Relaxed structures: Sb3AsS6

In Sb3AsS6, every Sb atom was replaced by P, Nb or Ta. Each began in the structure of Sb3AsS6, and the atoms and the lattice relaxed within its symmetry.

Sb3AsS6 (P21/m), relaxed in rev-vdW-DF2 (VASP):
{"group": "P2_1/m", "cell": {"a": 11.366, "b": 3.795, "c": 11.735, "beta": 105.05}, "sites": [["As", "2e", 0.318, 0.25, 0.0408], ["S", "2e", 0.0887, 0.75, 0.4068], ["S", "2e", 0.1155, 0.75, 0.9462], ["S", "2e", 0.2436, 0.25, 0.2076], ["S", "2e", 0.2682, 0.75, 0.7432], ["S", "2e", 0.3691, 0.25, 0.5139], ["S", "2e", 0.4549, 0.75, 0.1125], ["Sb", "2e", 0.0684, 0.75, 0.1463], ["Sb", "2e", 0.1511, 0.25, 0.5736], ["Sb", "2e", 0.451, 0.75, 0.6654]]}

P3AsS6 (P21/m), held on the lattice of Sb3AsS6, relaxed in rev-vdW-DF2 (VASP):
{"group": "P2_1/m", "cell": {"a": 11.378, "b": 3.795, "c": 11.726, "beta": 105.14}, "sites": [["As", "2e", 0.3292, 0.25, 0.0483], ["P", "2e", 0.0804, 0.75, 0.1169], ["P", "2e", 0.122, 0.25, 0.5482], ["P", "2e", 0.3869, 0.75, 0.6448], ["S", "2e", 0.0471, 0.75, 0.3995], ["S", "2e", 0.1022, 0.75, 0.946], ["S", "2e", 0.2145, 0.75, 0.6882], ["S", "2e", 0.2228, 0.25, 0.1928], ["S", "2e", 0.3694, 0.25, 0.5284], ["S", "2e", 0.4548, 0.75, 0.1317]]}
